TeAsCl (P3m1)

This crystal was modelled from TeAsI (P3m1) by replacing I by Cl.

Structure relaxed by HSE06+D3 in the program VASP. Also run on that structure: RPA@r2SCAN (VASP). Relaxed separately: r2SCAN+D3(BJ) (VASP).

Computing times, on virtual CPUs of a shared AMD EPYC server
Method | k-points | One run
HSE06+D3 (VASP) | 7×7×4 | not given
r2SCAN+D3(BJ) (VASP) | 8×8×4 | not given
TASK (GPAW) | 8×8×4 | 54 s on 2 CPUs
r2SCAN+D3(BJ) (GPAW) | 8×8×4 | 82 s on 2 CPUs
DD-r2SCANH (VASP) | 5×5×3 | not given
G0W0@r2SCAN (VASP) | 7×7×4 | not given
evGW0@r2SCAN (VASP) | 4×4×2 | not given
RPA@r2SCAN (VASP) | n/a | not given
One run is the wall time to compute the 3-atom cell from scratch, at fixed geometry with those k-points, plus any analysis of its bands, orbitals and charges, which differs between methods. One run of DD-r2SCANH (VASP) leaves out the run for its permittivity. Semilocal runs correct the energies, forces and stresses of HSE06+D3 (VASP) for a coarse k-mesh, and a single run's time leaves them out. The RPA's time for a cell covers about twenty starts of its program, on the primitive cell and several k-meshes, which count as one run.

Spin-orbit coupling is left out of the properties listed below, though the crystal holds Te. The RPA's numerical error is about 5 meV per atom in a crystal with a clear gap and 15 in one without, or at times three times that, so it doesn't resolve smaller differences. HSE06+D3 (VASP): In tests on layered crystals, this functional mostly had a layer's own lattice within 1%, but put the layers 2 to 3% too far apart.

{"space_group": "P3m1 (No. 156)", "abc_angstrom": [3.876, 3.876, 6.186], "angles": [90, 90, 120], "sites": [["As", "1a", 0, 0, 0.9838], ["Te", "1b", 0.3333, 0.6667, 0.2395], ["Cl", "1c", 0.6667, 0.3333, 0.7237]]}

Te has 3 As at 2.74 Å.

Property | Method and value
Band gap (eV) | HSE06+D3 gives 1.78, r2SCAN+D3(BJ) gives 1.30
Formation energy (eV/atom) | r2SCAN+D3(BJ) gives −0.388, RPA@r2SCAN gives −0.343
Volume per atom (Å³) | HSE06+D3 gives 26.83, r2SCAN+D3(BJ) gives 26.67
Harmonic-mean electron mass (m_e) | HSE06+D3 gives 0.200, r2SCAN+D3(BJ) gives 0.205
Harmonic-mean hole mass (m_e) | r2SCAN+D3(BJ) gives 0.83

The self-consistent evGW0@r2SCAN in the program VASP gives a band gap of 2.02 eV. PBEsol+D3(BJ) in the program GPAW disagrees on the volume per atom, giving 24.53 Å³.

At 0 K, rev-vdW-DF2 in the program VASP finds no imaginary vibration at the zone centre.